Relaxed structures: In3AlP2As2

A uniaxial stress strained In3AlP2As2 along [1-100]. Positive strain is tensile. Indices refer to the conventional cell of the ordered crystal (R3m). The atoms and the rest of the lattice relaxed, so that the only stress is the imposed one.

In3AlP2As2 (R3m), -1.5% uniaxial strain along [1-100], relaxed in PBE (VASP):
{"group": "Cm", "cell": {"a": 7.186, "b": 4.235, "c": 14.025, "beta": 100.24}, "sites": [["Al", "2a", 0.2505, 0.5, 0.2503], ["As", "2a", 0.1896, 0.5, 0.0712], ["As", "2a", 0.4342, 0, 0.305], ["In", "2a", 0.0007, 0.5, 0.4993], ["In", "2a", 0.0008, 0, 0.999], ["In", "2a", 0.2506, 0, 0.7496], ["P", "2a", 0.1869, 0, 0.5628], ["P", "2a", 0.4367, 0.5, 0.8128]]}

In3AlP2As2 (R3m), -0.75% uniaxial strain along [1-100], relaxed in PBE (VASP):
{"group": "Cm", "cell": {"a": 7.241, "b": 4.223, "c": 14.003, "beta": 100.13}, "sites": [["Al", "2a", 0.2497, 0, 0.7496], ["As", "2a", 0.0654, 0.5, 0.6952], ["As", "2a", 0.3101, 0, 0.929], ["In", "2a", 0.2497, 0.5, 0.2503], ["In", "2a", 0.4997, 0, 0.5005], ["In", "2a", 0.4998, 0.5, 0.0008], ["P", "2a", 0.0629, 0, 0.1873], ["P", "2a", 0.3128, 0.5, 0.4373]]}

In3AlP2As2 (R3m), +0.75% uniaxial strain along [1-100], relaxed in PBE (VASP):
{"group": "Cm", "cell": {"a": 7.35, "b": 4.202, "c": 13.956, "beta": 99.92}, "sites": [["Al", "2a", 0.25, 0.5, 0.2505], ["As", "2a", 0.1906, 0.5, 0.0707], ["As", "2a", 0.4352, 0, 0.3046], ["In", "2a", 0.2497, 0, 0.7501], ["In", "2a", 0.4993, 0.5, 0.9995], ["In", "2a", 0.4995, 0, 0.4999], ["P", "2a", 0.1878, 0, 0.5624], ["P", "2a", 0.4379, 0.5, 0.8124]]}

In3AlP2As2 (R3m), +1.5% uniaxial strain along [1-100], relaxed in PBE (VASP):
{"group": "Cm", "cell": {"a": 7.405, "b": 4.192, "c": 13.933, "beta": 99.83}, "sites": [["Al", "2a", 0.2499, 0.5, 0.2506], ["As", "2a", 0.1909, 0.5, 0.0705], ["As", "2a", 0.4355, 0, 0.3044], ["In", "2a", 0.2494, 0, 0.7502], ["In", "2a", 0.4989, 0.5, 0.9997], ["In", "2a", 0.4991, 0, 0.5], ["P", "2a", 0.188, 0, 0.5623], ["P", "2a", 0.4382, 0.5, 0.8122]]}

In3AlP2As2 (R3m), +1.5% uniaxial strain along [1-100], other dimensions held, relaxed in PBE (VASP):
{"group": "Cm", "cell": {"a": 7.405, "b": 4.212, "c": 13.986, "beta": 100.17}, "sites": [["Al", "2a", 0.25, 0, 0.7495], ["As", "2a", 0.0644, 0.5, 0.6955], ["As", "2a", 0.3091, 0, 0.9296], ["In", "2a", 0.0009, 0.5, 0.4999], ["In", "2a", 0.0011, 0, 0.0003], ["In", "2a", 0.2507, 0.5, 0.2498], ["P", "2a", 0.0619, 0, 0.1877], ["P", "2a", 0.312, 0.5, 0.4377]]}
